Relaxed structures: MgCdSSe

In MgCdSSe, every Cd atom was replaced by Zn or Pb. Each began in the structure of MgCdSSe, and the atoms and the lattice relaxed within its symmetry.

MgCdSSe (P4/mmm), relaxed in LDA (VASP):
{"group": "P4/mmm", "cell": {"a": 3.817, "c": 5.398}, "sites": [["Cd", "1a", 0, 0, 0], ["Mg", "1d", 0.5, 0.5, 0.5], ["S", "1b", 0, 0, 0.5], ["Se", "1c", 0.5, 0.5, 0]]}

MgCdSSe (P4/mmm), relaxed in MS-B86bl (VASP):
{"group": "P4/mmm", "cell": {"a": 3.894, "c": 5.523}, "sites": [["Cd", "1a", 0, 0, 0], ["Mg", "1d", 0.5, 0.5, 0.5], ["S", "1b", 0, 0, 0.5], ["Se", "1c", 0.5, 0.5, 0]]}

MgCdSSe (P4/mmm), relaxed in revTPSS (VASP):
{"group": "P4/mmm", "cell": {"a": 3.877, "c": 5.485}, "sites": [["Cd", "1a", 0, 0, 0], ["Mg", "1d", 0.5, 0.5, 0.5], ["S", "1b", 0, 0, 0.5], ["Se", "1c", 0.5, 0.5, 0]]}

MgCdSSe (P4/mmm), relaxed in WC (SIESTA):
{"group": "P4/mmm", "cell": {"a": 3.873, "c": 5.458}, "sites": [["Cd", "1a", 0, 0, 0], ["Mg", "1d", 0.5, 0.5, 0.5], ["S", "1b", 0, 0, 0.5], ["Se", "1c", 0.5, 0.5, 0]]}

MgZnSSe (P4/mmm), unstable to distortion according to a learned potential, relaxed in MS-B86bl (VASP):
{"group": "P4/mmm", "cell": {"a": 3.711, "c": 5.396}, "sites": [["Mg", "1d", 0.5, 0.5, 0.5], ["S", "1b", 0, 0, 0.5], ["Se", "1c", 0.5, 0.5, 0], ["Zn", "1a", 0, 0, 0]]}

MgZnSSe (P4/mmm), unstable to distortion according to a learned potential, relaxed in revTPSS (VASP):
{"group": "P4/mmm", "cell": {"a": 3.69, "c": 5.329}, "sites": [["Mg", "1d", 0.5, 0.5, 0.5], ["S", "1b", 0, 0, 0.5], ["Se", "1c", 0.5, 0.5, 0], ["Zn", "1a", 0, 0, 0]]}

MgZnSSe (P4/mmm), unstable to distortion according to a learned potential, relaxed in HSE06 (our DFT code):
{"group": "P4/mmm", "cell": {"a": 3.708, "c": 5.336}, "sites": [["Mg", "1d", 0.5, 0.5, 0.5], ["S", "1b", 0, 0, 0.5], ["Se", "1c", 0.5, 0.5, 0], ["Zn", "1a", 0, 0, 0]]}

MgZnSSe (P4/mmm), unstable to distortion according to a learned potential, relaxed in WC (SIESTA):
{"group": "P4/mmm", "cell": {"a": 3.713, "c": 5.322}, "sites": [["Mg", "1d", 0.5, 0.5, 0.5], ["S", "1b", 0, 0, 0.5], ["Se", "1c", 0.5, 0.5, 0], ["Zn", "1a", 0, 0, 0]]}

MgPbSSe (P4/mmm), unstable to distortion according to a learned potential, relaxed in LDA (VASP):
{"group": "P4/mmm", "cell": {"a": 4.063, "c": 5.61}, "sites": [["Mg", "1d", 0.5, 0.5, 0.5], ["Pb", "1a", 0, 0, 0], ["S", "1b", 0, 0, 0.5], ["Se", "1c", 0.5, 0.5, 0]]}

MgPbSSe (P4/mmm), unstable to distortion according to a learned potential, relaxed in MS-B86bl (VASP):
{"group": "P4/mmm", "cell": {"a": 4.142, "c": 5.731}, "sites": [["Mg", "1d", 0.5, 0.5, 0.5], ["Pb", "1a", 0, 0, 0], ["S", "1b", 0, 0, 0.5], ["Se", "1c", 0.5, 0.5, 0]]}

MgPbSSe (P4/mmm), unstable to distortion according to a learned potential, relaxed in revTPSS (VASP):
{"group": "P4/mmm", "cell": {"a": 4.129, "c": 5.709}, "sites": [["Mg", "1d", 0.5, 0.5, 0.5], ["Pb", "1a", 0, 0, 0], ["S", "1b", 0, 0, 0.5], ["Se", "1c", 0.5, 0.5, 0]]}

MgPbSSe (P4/mmm), unstable to distortion according to a learned potential, relaxed in HSE06 (our DFT code):
{"group": "P4/mmm", "cell": {"a": 4.13, "c": 5.691}, "sites": [["Mg", "1d", 0.5, 0.5, 0.5], ["Pb", "1a", 0, 0, 0], ["S", "1b", 0, 0, 0.5], ["Se", "1c", 0.5, 0.5, 0]]}

MgPbSSe (P4/mmm), unstable to distortion according to a learned potential, relaxed in WC (SIESTA):
{"group": "P4/mmm", "cell": {"a": 4.125, "c": 5.691}, "sites": [["Mg", "1d", 0.5, 0.5, 0.5], ["Pb", "1a", 0, 0, 0], ["S", "1b", 0, 0, 0.5], ["Se", "1c", 0.5, 0.5, 0]]}

MgPbSSe (P4/mmm), held on the lattice of MgCdSSe, relaxed in r2SCAN (our DFT code):
{"group": "P4/mmm", "cell": {"a": 3.881, "c": 5.474}, "sites": [["Mg", "1d", 0.5, 0.5, 0.5], ["Pb", "1a", 0, 0, 0], ["S", "1b", 0, 0, 0.5], ["Se", "1c", 0.5, 0.5, 0]]}

MgPbSSe (P4/mmm), held on the lattice of MgCdSSe, relaxed in PBEsol (GPAW):
{"group": "P4/mmm", "cell": {"a": 3.844, "c": 5.441}, "sites": [["Mg", "1d", 0.5, 0.5, 0.5], ["Pb", "1a", 0, 0, 0], ["S", "1b", 0, 0, 0.5], ["Se", "1c", 0.5, 0.5, 0]]}

MgPbSSe (P4/mmm), held on the lattice of MgCdSSe, relaxed in MS-B86bl (VASP):
{"group": "P4/mmm", "cell": {"a": 3.894, "c": 5.523}, "sites": [["Mg", "1d", 0.5, 0.5, 0.5], ["Pb", "1a", 0, 0, 0], ["S", "1b", 0, 0, 0.5], ["Se", "1c", 0.5, 0.5, 0]]}

MgPbSSe (P4/mmm), held on the lattice of MgCdSSe, relaxed in revTPSS (VASP):
{"group": "P4/mmm", "cell": {"a": 3.877, "c": 5.485}, "sites": [["Mg", "1d", 0.5, 0.5, 0.5], ["Pb", "1a", 0, 0, 0], ["S", "1b", 0, 0, 0.5], ["Se", "1c", 0.5, 0.5, 0]]}

MgPbSSe (P4/mmm), held on the lattice of MgCdSSe, relaxed in HSE06 (our DFT code):
{"group": "P4/mmm", "cell": {"a": 3.878, "c": 5.468}, "sites": [["Mg", "1d", 0.5, 0.5, 0.5], ["Pb", "1a", 0, 0, 0], ["S", "1b", 0, 0, 0.5], ["Se", "1c", 0.5, 0.5, 0]]}

MgPbSSe (P4/mmm), held on the lattice of MgCdSSe, relaxed in WC (SIESTA):
{"group": "P4/mmm", "cell": {"a": 3.873, "c": 5.458}, "sites": [["Mg", "1d", 0.5, 0.5, 0.5], ["Pb", "1a", 0, 0, 0], ["S", "1b", 0, 0, 0.5], ["Se", "1c", 0.5, 0.5, 0]]}
